Relaxed structures: CaMg6VO8

One point defect at a time was put into CaMg6VO8: O vacancy (next to 5 Mg and 1 V); Mg vacancy (site 1 of 3); V-on-Mg antisite (site 2 of 3). The perfect cell has 32 atoms. Its lattice was held, and the atoms relaxed.

CaMg6VO8 (P4/mmm), spin-polarized, relaxed in r2SCAN+D3(BJ)-ATM:
{"group": "P4/mmm", "cell": {"a": 4.316, "c": 8.551}, "sites": [["Ca", "1a", 0, 0, 0], ["Mg", "1b", 0, 0, 0.5], ["Mg", "1d", 0.5, 0.5, 0.5], ["Mg", "4i", 0, 0.5, 0.2569], ["O", "2e", 0, 0.5, 0.5], ["O", "2f", 0, 0.5, 0], ["O", "2g", 0, 0, 0.265], ["O", "2h", 0.5, 0.5, 0.2546], ["V", "1c", 0.5, 0.5, 0]]}

A neutral O vacancy (next to 5 Mg and 1 V) in CaMg6VO8 (P4/mmm), 32-atom cell, spin-polarized, relaxed in r2SCAN:
{"group": "I4mm", "cell": {"a": 6.124, "c": 17.154}, "sites": [["Ca", "4b", 0, 0.5, 0.4998], ["Mg", "2a", 0, 0, 0.2476], ["Mg", "2a", 0, 0, 0.749], ["Mg", "4b", 0, 0.5, 0.2499], ["Mg", "8c", 0.2472, 0.2472, 0.8718], ["Mg", "8c", 0.2489, 0.2489, 0.628], ["O", "2a", 0, 0, 0.1274], ["O", "2a", 0, 0, 0.6263], ["O", "2a", 0, 0, 0.873], ["O", "4b", 0, 0.5, 0.1327], ["O", "4b", 0, 0.5, 0.3673], ["O", "8c", 0.2496, 0.2496, 0.0023], ["O", "8c", 0.2496, 0.2496, 0.7501], ["V", "2a", 0, 0, 0.001], ["V", "2a", 0, 0, 0.4939]]}

A neutral O vacancy (next to 5 Mg and 1 V) in CaMg6VO8 (P4/mmm), 32-atom cell, spin-polarized, relaxed in PBEsol:
{"group": "I4mm", "cell": {"a": 6.11, "c": 17.145}, "sites": [["Ca", "4b", 0, 0.5, 0.4998], ["Mg", "2a", 0, 0, 0.2475], ["Mg", "2a", 0, 0, 0.7492], ["Mg", "4b", 0, 0.5, 0.2499], ["Mg", "8c", 0.2479, 0.2479, 0.8725], ["Mg", "8c", 0.249, 0.249, 0.6274], ["O", "2a", 0, 0, 0.1262], ["O", "2a", 0, 0, 0.6253], ["O", "2a", 0, 0, 0.874], ["O", "4b", 0, 0.5, 0.1323], ["O", "4b", 0, 0.5, 0.3677], ["O", "8c", 0.2497, 0.2497, 0.0024], ["O", "8c", 0.2498, 0.2498, 0.7501], ["V", "2a", 0, 0, 0.0006], ["V", "2a", 0, 0, 0.4943]]}

A neutral O vacancy (next to 5 Mg and 1 V) in CaMg6VO8 (P4/mmm), 32-atom cell, spin-polarized, relaxed in r2SCAN+D3(BJ)-ATM:
{"group": "I4mm", "cell": {"a": 6.104, "c": 17.102}, "sites": [["Ca", "4b", 0, 0.5, 0.4998], ["Mg", "2a", 0, 0, 0.2478], ["Mg", "2a", 0, 0, 0.7491], ["Mg", "4b", 0, 0.5, 0.2499], ["Mg", "8c", 0.2474, 0.2474, 0.8719], ["Mg", "8c", 0.2489, 0.2489, 0.6279], ["O", "2a", 0, 0, 0.1274], ["O", "2a", 0, 0, 0.6262], ["O", "2a", 0, 0, 0.873], ["O", "4b", 0, 0.5, 0.1327], ["O", "4b", 0, 0.5, 0.3674], ["O", "8c", 0.2496, 0.2496, 0.0022], ["O", "8c", 0.2497, 0.2497, 0.7501], ["V", "2a", 0, 0, 0.0009], ["V", "2a", 0, 0, 0.4937]]}

A neutral Mg vacancy (site 1 of 3) in CaMg6VO8 (P4/mmm), 32-atom cell, spin-polarized, relaxed in r2SCAN:
{"group": "I4/mmm", "cell": {"a": 6.124, "c": 17.154}, "sites": [["Ca", "4e", 0, 0, 0.2459], ["Mg", "2a", 0, 0, 0], ["Mg", "4c", 0, 0.5, 0], ["Mg", "16m", 0.2413, 0.2413, 0.3848], ["O", "4e", 0, 0, 0.1184], ["O", "4e", 0, 0, 0.3751], ["O", "8f", 0.25, 0.25, 0.25], ["O", "8g", 0, 0.5, 0.1318], ["O", "8h", 0.237, 0.237, 0], ["V", "4d", 0, 0.5, 0.25]]}

A neutral Mg vacancy (site 1 of 3) in CaMg6VO8 (P4/mmm), 32-atom cell, spin-polarized, relaxed in PBEsol:
{"group": "I4/mmm", "cell": {"a": 6.11, "c": 17.145}, "sites": [["Ca", "4e", 0, 0, 0.2459], ["Mg", "2a", 0, 0, 0], ["Mg", "4c", 0, 0.5, 0], ["Mg", "16m", 0.2415, 0.2415, 0.3846], ["O", "4e", 0, 0, 0.1189], ["O", "4e", 0, 0, 0.3745], ["O", "8f", 0.25, 0.25, 0.25], ["O", "8g", 0, 0.5, 0.1318], ["O", "8h", 0.2375, 0.2375, 0], ["V", "4d", 0, 0.5, 0.25]]}

A neutral Mg vacancy (site 1 of 3) in CaMg6VO8 (P4/mmm), 32-atom cell, spin-polarized, relaxed in r2SCAN+D3(BJ)-ATM:
{"group": "I4/mmm", "cell": {"a": 6.104, "c": 17.102}, "sites": [["Ca", "4e", 0, 0, 0.246], ["Mg", "2a", 0, 0, 0], ["Mg", "4c", 0, 0.5, 0], ["Mg", "16m", 0.2414, 0.2414, 0.3847], ["O", "4e", 0, 0, 0.1184], ["O", "4e", 0, 0, 0.3753], ["O", "8f", 0.25, 0.25, 0.25], ["O", "8g", 0, 0.5, 0.1317], ["O", "8h", 0.2373, 0.2373, 0], ["V", "4d", 0, 0.5, 0.25]]}

A neutral V-on-Mg antisite (site 2 of 3) in CaMg6VO8 (P4/mmm), 32-atom cell, spin-polarized, relaxed in r2SCAN:
{"group": "I4/mmm", "cell": {"a": 6.124, "c": 17.154}, "sites": [["Ca", "4d", 0, 0.5, 0.25], ["Mg", "2a", 0, 0, 0], ["Mg", "4c", 0, 0.5, 0], ["Mg", "16m", 0.25, 0.25, 0.1216], ["O", "4e", 0, 0, 0.1226], ["O", "4e", 0, 0, 0.3749], ["O", "8f", 0.25, 0.25, 0.25], ["O", "8g", 0, 0.5, 0.1174], ["O", "8h", 0.247, 0.247, 0], ["V", "2b", 0, 0, 0.5], ["V", "4e", 0, 0, 0.2491]]}

A neutral V-on-Mg antisite (site 2 of 3) in CaMg6VO8 (P4/mmm), 32-atom cell, spin-polarized, relaxed in PBEsol:
{"group": "I4/mmm", "cell": {"a": 6.11, "c": 17.145}, "sites": [["Ca", "4d", 0, 0.5, 0.25], ["Mg", "2a", 0, 0, 0], ["Mg", "4c", 0, 0.5, 0], ["Mg", "16m", 0.2496, 0.2496, 0.3779], ["O", "4e", 0, 0, 0.1234], ["O", "4e", 0, 0, 0.3746], ["O", "8f", 0.25, 0.25, 0.25], ["O", "8g", 0, 0.5, 0.1178], ["O", "8h", 0.2479, 0.2479, 0], ["V", "2b", 0, 0, 0.5], ["V", "4e", 0, 0, 0.249]]}

A neutral V-on-Mg antisite (site 2 of 3) in CaMg6VO8 (P4/mmm), 32-atom cell, spin-polarized, relaxed in r2SCAN+D3(BJ)-ATM:
{"group": "I4/mmm", "cell": {"a": 6.104, "c": 17.102}, "sites": [["Ca", "4d", 0, 0.5, 0.25], ["Mg", "2a", 0, 0, 0], ["Mg", "4c", 0, 0.5, 0], ["Mg", "16m", 0.25, 0.25, 0.1217], ["O", "4e", 0, 0, 0.1226], ["O", "4e", 0, 0, 0.3748], ["O", "8f", 0.25, 0.25, 0.25], ["O", "8g", 0, 0.5, 0.1174], ["O", "8h", 0.2469, 0.2469, 0], ["V", "2b", 0, 0, 0.5], ["V", "4e", 0, 0, 0.2491]]}
